Relaxed structures: HgPb2Sn

In HgPb2Sn, every Pb atom was replaced by Al, Zn or Ga. Each began in the structure of HgPb2Sn, and the atoms and the lattice relaxed within its symmetry.

Ga2HgSn (Cm), held on the lattice of HgPb2Sn, relaxed in PBEsol:
{"group": "Cm", "cell": {"a": 6.055, "b": 3.409, "c": 10.784, "beta": 98.96}, "sites": [["Ga", "2a", 0.0117, 0.5, 0.5309], ["Ga", "2a", 0.2387, 0, 0.7171], ["Hg", "2a", 0.2859, 0.5, 0.3209], ["Sn", "2a", 0.4637, 0.5, 0.9311]]}
